Relaxed structures: Ni3Cu2Ga

In Ni3Cu2Ga, one Cu atom in 12 was replaced by Fe, Ag or Pt. All runs used one cell of 36 atoms, in which the atoms and the lattice relaxed.

Ni3Cu2Ga (P-3m1), relaxed in PBEsol:
{"group": "P-3m1", "cell": {"a": 3.971, "c": 4.872}, "sites": [["Cu", "2d", "1/3", "2/3", 0.8439], ["Ga", "1b", 0, 0, 0.5], ["Ni", "1a", 0, 0, 0], ["Ni", "2d", "1/3", "2/3", 0.3393]]}

Fe substituting for Cu in Ni3Cu2Ga (P-3m1), 1 in 12, spin-polarized, relaxed in PBEsol:
{"group": "P31m", "cell": {"a": 6.882, "c": 9.751}, "sites": [["Cu", "1a", 0, 0, 0.9242], ["Cu", "2b", "1/3", "2/3", 0.4213], ["Cu", "2b", "1/3", "2/3", 0.9212], ["Cu", "3c", 0, 0.3325, 0.0782], ["Cu", "3c", 0, 0.3334, 0.5786], ["Fe", "1a", 0, 0, 0.424], ["Ga", "3c", 0, 0.6651, 0.75], ["Ga", "3c", 0, 0.6651, 0.249], ["Ni", "1a", 0, 0, 0.1734], ["Ni", "1a", 0, 0, 0.6705], ["Ni", "2b", "1/3", "2/3", 0.1688], ["Ni", "2b", "1/3", "2/3", 0.6692], ["Ni", "3c", 0, 0.3302, 0.3312], ["Ni", "3c", 0, 0.3316, 0.8305], ["Ni", "3c", 0, 0.6657, 0.9994], ["Ni", "3c", 0, 0.6687, 0.4988]]}

Fe substituting for Cu in Ni3Cu2Ga (P-3m1), 1 in 12, spin-polarized, relaxed in r2SCAN (doubtful):
{"group": "P31m", "cell": {"a": 6.902, "c": 9.777}, "sites": [["Cu", "1a", 0, 0, 0.9233], ["Cu", "2b", "1/3", "2/3", 0.4213], ["Cu", "2b", "1/3", "2/3", 0.9212], ["Cu", "3c", 0, 0.3329, 0.0784], ["Cu", "3c", 0, 0.3342, 0.5793], ["Fe", "1a", 0, 0, 0.423], ["Ga", "3c", 0, 0.6651, 0.2485], ["Ga", "3c", 0, 0.6653, 0.75], ["Ni", "1a", 0, 0, 0.1724], ["Ni", "1a", 0, 0, 0.6702], ["Ni", "2b", "1/3", "2/3", 0.1691], ["Ni", "2b", "1/3", "2/3", 0.6695], ["Ni", "3c", 0, 0.3307, 0.3313], ["Ni", "3c", 0, 0.3319, 0.8307], ["Ni", "3c", 0, 0.6661, 0.9993], ["Ni", "3c", 0, 0.6689, 0.4988]]}

Ag substituting for Cu in Ni3Cu2Ga (P-3m1), 1 in 12, relaxed in PBEsol:
{"group": "P31m", "cell": {"a": 6.908, "c": 9.797}, "sites": [["Ag", "1a", 0, 0, 0.4236], ["Cu", "1a", 0, 0, 0.9232], ["Cu", "2b", "1/3", "2/3", 0.4209], ["Cu", "2b", "1/3", "2/3", 0.9214], ["Cu", "3c", 0, 0.3279, 0.5794], ["Cu", "3c", 0, 0.3344, 0.0768], ["Ga", "3c", 0, 0.6643, 0.7511], ["Ga", "3c", 0, 0.6701, 0.2486], ["Ni", "1a", 0, 0, 0.1634], ["Ni", "1a", 0, 0, 0.6805], ["Ni", "2b", "1/3", "2/3", 0.1689], ["Ni", "2b", "1/3", "2/3", 0.6685], ["Ni", "3c", 0, 0.3324, 0.8306], ["Ni", "3c", 0, 0.3439, 0.3273], ["Ni", "3c", 0, 0.6536, 0.5032], ["Ni", "3c", 0, 0.6668, 0.9997]]}

Ag substituting for Cu in Ni3Cu2Ga (P-3m1), 1 in 12, relaxed in r2SCAN:
{"group": "P31m", "cell": {"a": 6.926, "c": 9.82}, "sites": [["Ag", "1a", 0, 0, 0.5761], ["Cu", "1a", 0, 0, 0.0766], ["Cu", "2b", "1/3", "2/3", 0.0789], ["Cu", "2b", "1/3", "2/3", 0.5794], ["Cu", "3c", 0, 0.6658, 0.923], ["Cu", "3c", 0, 0.672, 0.4203], ["Ga", "3c", 0, 0.3304, 0.7517], ["Ga", "3c", 0, 0.3357, 0.2489], ["Ni", "1a", 0, 0, 0.319], ["Ni", "1a", 0, 0, 0.8364], ["Ni", "2b", "1/3", "2/3", 0.3314], ["Ni", "2b", "1/3", "2/3", 0.8312], ["Ni", "3c", 0, 0.3333, 0.0005], ["Ni", "3c", 0, 0.3468, 0.4969], ["Ni", "3c", 0, 0.6562, 0.6728], ["Ni", "3c", 0, 0.6676, 0.1693]]}

Pt substituting for Cu in Ni3Cu2Ga (P-3m1), 1 in 12, relaxed in PBEsol:
{"group": "P31m", "cell": {"a": 6.901, "c": 9.796}, "sites": [["Cu", "1a", 0, 0, 0.0803], ["Cu", "2b", "1/3", "2/3", 0.0774], ["Cu", "2b", "1/3", "2/3", 0.5774], ["Cu", "3c", 0, 0.6642, 0.9233], ["Cu", "3c", 0, 0.6718, 0.4221], ["Ga", "3c", 0, 0.3259, 0.7497], ["Ga", "3c", 0, 0.3349, 0.2482], ["Ni", "1a", 0, 0, 0.3247], ["Ni", "1a", 0, 0, 0.8404], ["Ni", "2b", "1/3", "2/3", 0.3301], ["Ni", "2b", "1/3", "2/3", 0.8298], ["Ni", "3c", 0, 0.332, 0.9997], ["Ni", "3c", 0, 0.3428, 0.4959], ["Ni", "3c", 0, 0.6537, 0.6727], ["Ni", "3c", 0, 0.6667, 0.1698], ["Pt", "1a", 0, 0, 0.581]]}

Pt substituting for Cu in Ni3Cu2Ga (P-3m1), 1 in 12, relaxed in r2SCAN:
{"group": "P31m", "cell": {"a": 6.917, "c": 9.82}, "sites": [["Cu", "1a", 0, 0, 0.9195], ["Cu", "2b", "1/3", "2/3", 0.4225], ["Cu", "2b", "1/3", "2/3", 0.9224], ["Cu", "3c", 0, 0.3286, 0.5782], ["Cu", "3c", 0, 0.3356, 0.0769], ["Ga", "3c", 0, 0.6652, 0.7518], ["Ga", "3c", 0, 0.674, 0.2502], ["Ni", "1a", 0, 0, 0.1594], ["Ni", "1a", 0, 0, 0.6753], ["Ni", "2b", "1/3", "2/3", 0.1701], ["Ni", "2b", "1/3", "2/3", 0.67], ["Ni", "3c", 0, 0.3333, 0.8303], ["Ni", "3c", 0, 0.3465, 0.3273], ["Ni", "3c", 0, 0.6572, 0.5042], ["Ni", "3c", 0, 0.6679, 0.0001], ["Pt", "1a", 0, 0, 0.4187]]}
